Relaxed structures: Ti3TaNb2Ru6

One point defect at a time was put into Ti3TaNb2Ru6: Ti vacancy (site 2 of 2); Ti-on-Nb antisite; Ru vacancy (next to 4 Nb and 4 Ti). The perfect cell has 36 atoms. Its lattice was held, and the atoms relaxed.

Ti3TaNb2Ru6 (P-3m1), relaxed in r2SCAN+SOC:
{"group": "P-3m1", "cell": {"a": 4.402, "c": 10.801}, "sites": [["Nb", "2d", "1/3", "2/3", 0.6659], ["Ru", "2c", 0, 0, 0.2481], ["Ru", "2d", "1/3", "2/3", 0.4162], ["Ru", "2d", "1/3", "2/3", 0.9179], ["Ta", "1a", 0, 0, 0], ["Ti", "1b", 0, 0, 0.5], ["Ti", "2d", "1/3", "2/3", 0.1678]]}

A neutral Ti vacancy (site 2 of 2) in Ti3TaNb2Ru6 (P-3m1), 36-atom cell, relaxed in r2SCAN:
{"group": "P-31m", "cell": {"a": 7.624, "c": 10.8}, "sites": [["Nb", "6k", 0, 0.3271, 0.3388], ["Ru", "2e", 0, 0, 0.2486], ["Ru", "4h", "1/3", "2/3", 0.2488], ["Ru", "6k", 0, 0.3344, 0.0828], ["Ru", "6k", 0, 0.3347, 0.584], ["Ta", "1a", 0, 0, 0], ["Ta", "2c", "1/3", "2/3", 0], ["Ti", "2d", "1/3", "2/3", 0.5], ["Ti", "6k", 0, 0.3324, 0.831]]}

A neutral Ti vacancy (site 2 of 2) in Ti3TaNb2Ru6 (P-3m1), 36-atom cell, relaxed in PBEsol:
{"group": "P-31m", "cell": {"a": 7.577, "c": 10.738}, "sites": [["Nb", "6k", 0, 0.328, 0.3385], ["Ru", "2e", 0, 0, 0.2494], ["Ru", "4h", "1/3", "2/3", 0.249], ["Ru", "6k", 0, 0.3338, 0.5838], ["Ru", "6k", 0, 0.3345, 0.083], ["Ta", "1a", 0, 0, 0], ["Ta", "2c", "1/3", "2/3", 0], ["Ti", "2d", "1/3", "2/3", 0.5], ["Ti", "6k", 0, 0.332, 0.8308]]}

A neutral Ti vacancy (site 2 of 2) in Ti3TaNb2Ru6 (P-3m1), 36-atom cell, relaxed in r2SCAN+SOC:
{"group": "P-31m", "cell": {"a": 7.625, "c": 10.801}, "sites": [["Nb", "6k", 0, 0.3272, 0.3387], ["Ru", "2e", 0, 0, 0.2485], ["Ru", "4h", "1/3", "2/3", 0.2487], ["Ru", "6k", 0, 0.3344, 0.0828], ["Ru", "6k", 0, 0.3347, 0.584], ["Ta", "1a", 0, 0, 0], ["Ta", "2c", "1/3", "2/3", 0], ["Ti", "2d", "1/3", "2/3", 0.5], ["Ti", "6k", 0, 0.3324, 0.831]]}

A neutral Ti-on-Nb antisite in Ti3TaNb2Ru6 (P-3m1), 36-atom cell, relaxed in r2SCAN:
{"group": "P31m", "cell": {"a": 7.624, "c": 10.8}, "sites": [["Nb", "2b", "1/3", "2/3", 0.666], ["Nb", "3c", 0, 0.6673, 0.3346], ["Ru", "1a", 0, 0, 0.4185], ["Ru", "1a", 0, 0, 0.9162], ["Ru", "2b", "1/3", "2/3", 0.4165], ["Ru", "2b", "1/3", "2/3", 0.9176], ["Ru", "3c", 0, 0.3311, 0.7508], ["Ru", "3c", 0, 0.3332, 0.2485], ["Ru", "3c", 0, 0.6666, 0.082], ["Ru", "3c", 0, 0.6694, 0.5843], ["Ta", "3c", 0, 0.3327, 0.9994], ["Ti", "1a", 0, 0, 0.1677], ["Ti", "1a", 0, 0, 0.6662], ["Ti", "2b", "1/3", "2/3", 0.1676], ["Ti", "3c", 0, 0.3331, 0.5013], ["Ti", "3c", 0, 0.6671, 0.8311]]}

A neutral Ti-on-Nb antisite in Ti3TaNb2Ru6 (P-3m1), 36-atom cell, relaxed in PBEsol:
{"group": "P31m", "cell": {"a": 7.577, "c": 10.738}, "sites": [["Nb", "2b", "1/3", "2/3", 0.666], ["Nb", "3c", 0, 0.6673, 0.3345], ["Ru", "1a", 0, 0, 0.4188], ["Ru", "1a", 0, 0, 0.9158], ["Ru", "2b", "1/3", "2/3", 0.4166], ["Ru", "2b", "1/3", "2/3", 0.9173], ["Ru", "3c", 0, 0.3307, 0.7504], ["Ru", "3c", 0, 0.333, 0.2487], ["Ru", "3c", 0, 0.6667, 0.0823], ["Ru", "3c", 0, 0.6699, 0.5843], ["Ta", "3c", 0, 0.3327, 0.9993], ["Ti", "1a", 0, 0, 0.1678], ["Ti", "1a", 0, 0, 0.6663], ["Ti", "2b", "1/3", "2/3", 0.1677], ["Ti", "3c", 0, 0.3334, 0.5013], ["Ti", "3c", 0, 0.6669, 0.8311]]}

A neutral Ti-on-Nb antisite in Ti3TaNb2Ru6 (P-3m1), 36-atom cell, relaxed in r2SCAN+SOC:
{"group": "P31m", "cell": {"a": 7.625, "c": 10.801}, "sites": [["Nb", "2b", "1/3", "2/3", 0.666], ["Nb", "3c", 0, 0.6673, 0.3346], ["Ru", "1a", 0, 0, 0.4185], ["Ru", "1a", 0, 0, 0.9162], ["Ru", "2b", "1/3", "2/3", 0.4165], ["Ru", "2b", "1/3", "2/3", 0.9176], ["Ru", "3c", 0, 0.3311, 0.7509], ["Ru", "3c", 0, 0.3332, 0.2484], ["Ru", "3c", 0, 0.6666, 0.082], ["Ru", "3c", 0, 0.6694, 0.5843], ["Ta", "3c", 0, 0.3327, 0.9993], ["Ti", "1a", 0, 0, 0.1677], ["Ti", "1a", 0, 0, 0.6663], ["Ti", "2b", "1/3", "2/3", 0.1676], ["Ti", "3c", 0, 0.3331, 0.5013], ["Ti", "3c", 0, 0.6671, 0.8312]]}

A neutral Ru vacancy (next to 4 Nb and 4 Ti) in Ti3TaNb2Ru6 (P-3m1), 36-atom cell, relaxed in r2SCAN:
{"group": "P31m", "cell": {"a": 7.624, "c": 10.8}, "sites": [["Nb", "1a", 0, 0, 0.3453], ["Nb", "2b", "1/3", "2/3", 0.3357], ["Nb", "3c", 0, 0.319, 0.6622], ["Ru", "1a", 0, 0, 0.0851], ["Ru", "2b", "1/3", "2/3", 0.0823], ["Ru", "2b", "1/3", "2/3", 0.584], ["Ru", "3c", 0, 0.332, 0.9184], ["Ru", "3c", 0, 0.3356, 0.4151], ["Ru", "3c", 0, 0.6598, 0.7517], ["Ru", "3c", 0, 0.6675, 0.2479], ["Ta", "3c", 0, 0.6677, 0.9991], ["Ti", "1a", 0, 0, 0.8271], ["Ti", "2b", "1/3", "2/3", 0.8294], ["Ti", "3c", 0, 0.332, 0.1683], ["Ti", "3c", 0, 0.671, 0.5026]]}

A neutral Ru vacancy (next to 4 Nb and 4 Ti) in Ti3TaNb2Ru6 (P-3m1), 36-atom cell, relaxed in PBEsol:
{"group": "P31m", "cell": {"a": 7.577, "c": 10.738}, "sites": [["Nb", "1a", 0, 0, 0.3456], ["Nb", "2b", "1/3", "2/3", 0.3356], ["Nb", "3c", 0, 0.3182, 0.6621], ["Ru", "1a", 0, 0, 0.0857], ["Ru", "2b", "1/3", "2/3", 0.0825], ["Ru", "2b", "1/3", "2/3", 0.5842], ["Ru", "3c", 0, 0.3318, 0.918], ["Ru", "3c", 0, 0.3362, 0.415], ["Ru", "3c", 0, 0.6586, 0.7515], ["Ru", "3c", 0, 0.6678, 0.2482], ["Ta", "3c", 0, 0.6678, 0.9991], ["Ti", "1a", 0, 0, 0.8271], ["Ti", "2b", "1/3", "2/3", 0.8293], ["Ti", "3c", 0, 0.3322, 0.1685], ["Ti", "3c", 0, 0.6707, 0.5025]]}

A neutral Ru vacancy (next to 4 Nb and 4 Ti) in Ti3TaNb2Ru6 (P-3m1), 36-atom cell, relaxed in r2SCAN+SOC:
{"group": "P31m", "cell": {"a": 7.625, "c": 10.801}, "sites": [["Nb", "1a", 0, 0, 0.3453], ["Nb", "2b", "1/3", "2/3", 0.3357], ["Nb", "3c", 0, 0.319, 0.6622], ["Ru", "1a", 0, 0, 0.0851], ["Ru", "2b", "1/3", "2/3", 0.0823], ["Ru", "2b", "1/3", "2/3", 0.584], ["Ru", "3c", 0, 0.332, 0.9184], ["Ru", "3c", 0, 0.3356, 0.4151], ["Ru", "3c", 0, 0.6598, 0.7517], ["Ru", "3c", 0, 0.6675, 0.2479], ["Ta", "3c", 0, 0.6677, 0.9991], ["Ti", "1a", 0, 0, 0.8272], ["Ti", "2b", "1/3", "2/3", 0.8295], ["Ti", "3c", 0, 0.332, 0.1683], ["Ti", "3c", 0, 0.6711, 0.5026]]}
